Crystal record: MgAgInSi (Cm)

MgAgInSi was derived from MgAgInGa (Cm) by replacing Ga by Si.

The geometry is from PBEsol (our DFT code, 420 eV cutoff) under symmetry constraints. Values from the machine-learned potential MACE-MPA-0 follow a separate relaxation.

Computing times, on virtual CPUs of a shared AMD EPYC server
Method | k-points | One run
PBEsol (our DFT code) | 10×10×8 | 72 s on 1 CPU
r2SCAN (our DFT code) | 10×10×8 | 2 min on 1 CPU
OFR2 (VASP) | 10×10×8 | not given
HSE06 (our DFT code) | 8×8×7 | 70 s on 4 CPUs
MACE-MPA-0 | n/a | under 1 s on 1 CPU
One run is the wall time to compute the 4-atom cell from scratch, at fixed geometry with those k-points, plus any analysis of its bands, orbitals and charges, which differs between methods.

A machine-learned potential finds that this structure, once disturbed, distorts and gains at least 8 meV per atom. The plasma energy is the unscreened one, from the bands' slopes on the Fermi surface, which was sampled on a fine grid of its own, and not on the k-mesh. It is not the plasmon's energy, which is shifted by transitions between bands. Among metals that have been measured, Drude fits to optical data mostly come within 10% of such values for simple and noble metals. They are up to about 40% lower for transition metals and their compounds, and lower still for strongly correlated ones. The mean over directions is a root mean square. The product ρλ of resistivity and mean free path follows from the Fermi surface alone, which was sampled on a fine grid of its own, and not on the k-mesh. It assumes one mean free path λ for all electrons, and gives neither ρ nor λ by itself. The smaller it is, the less resistivity a thin film's or wire's surfaces add. As a guide to real films it is rough: among metals that have been measured, fits to resistivity against thickness match it for some, and are larger for most, at times tenfold. The mean over directions is a harmonic one.

The crystal is monoclinic (Cm). Its primitive cell in fractional coordinates:
a, b, c = 4.331, 4.331, 5.223 Å; α, β, γ = 111°, 111°, 66.45°
Mg 0.025 0.025 0.0069
Si 0.2003 0.2003 0.6109
Ag 0.5937 0.5937 0.7582
In 0.7725 0.7725 0.3534

Property | Method and value
Formation energy (eV/atom) | PBEsol gives 0.040, MACE-MPA-0 gives 0.066
Volume per atom (Å³) | PBEsol gives 20.28, MACE-MPA-0 gives 21.06
Drude plasma energy (mean over directions), in eV | PBEsol gives 4.74
Resistivity times mean free path, ρλ (mean over directions), in 10⁻¹⁶ Ω m² | PBEsol gives 16.9

It has no band gap in PBEsol. It has none in HSE06 either.

At 0 K, PBEsol finds almost no stiffness against one strain. In PBEsol it is unstable against its elements.